Orthorhombic CsRb2EuBi4 from first principles

The starting structure is that of Cs3NaPb4 (Cmcm), with Na replaced by Eu, the Cs on one of its sites replaced by Rb, and Pb replaced by Bi.

VASP relaxed the atoms and the lattice in PBE+U, with PBE PAW potentials (Rb_sv, Cs_sv, Eu, Bi), a 520 eV cutoff, Gaussian smearing of 0.1 eV, U = 6 eV on Eu f and 4×4×3 k-points along the computed cell's own vectors. The spins are collinear and spin–orbit coupling is left out, so no moment has an orbital part. An atom's moment is the part within a sphere round it, so the atoms' moments needn't add up to the cell's. In a test, a search of spin orders like the one below ended with antiparallel spins for three in four known antiferromagnets, and with parallel ones for seven in eight ferromagnets.

Computing times, on virtual CPUs of a shared Intel Xeon server
Method | k-points | Work | Runs | Total CPU time
PBE+U (VASP) | 4×4×3 | 1 cell of 16 atoms, relaxed | 12 | 15 h
A total includes any relaxation, mostly from another method's geometry, and further runs for band edges, spin states, other properties or references, whose cells and meshes can differ.

A machine-learned potential finds that the relaxed structure, once disturbed, distorts and gains about 93 meV per atom or more. The PBE+U formation energy is against the pure elements, each relaxed by the same method, and has no fitted corrections. In a test on known compounds, such values lay typically 0.05 eV per atom from measured enthalpies, and over 0.18 in one case of ten. It doesn't show whether the crystal is stable against other compounds.

Net spin moment of the 16-atom cell: PBE+U gives 14.72 μB
Formation energy: PBE+U gives −0.311 eV/atom
Volume: PBE+U gives 45.68 Å³ per atom

In PBE+U the state given has parallel spins, and no gap or one of under 0.1 eV. Its spins started with sizes of 7 μB on Eu. The crystal was first relaxed from a start with parallel spins, and one other pattern of signs was then tried at that geometry. The first state is the one given. The other had antiparallel spins that cancel, and lay within 1 meV per atom of Eu of it, above or below. So small a difference leaves the true order open. The relaxation kept the symmetry of the atoms and their starting spins. Any distortions of under 0.02 Å were then averaged out.

The crystal is orthorhombic, Cmcm (No. 63), with a = 7.199 Å, b = 18.767 Å, c = 10.819 Å. These and the sites are of the conventional cell, and the computed one has 16 atoms.

Element | Site | Position | Spin moment in PBE+U (μB)
Rb | 8f | 0, 0.6254, 0.0262 | 0.00
Cs | 4c | 0, 0.2231, 1/4 | 0.00
Eu | 4a | 0, 0, 0 | 6.77
Bi | 8g | 0.2101, 0.4808, 1/4 | 0.01
Bi | 8f | 0, 0.1739, 0.6115 | 0.04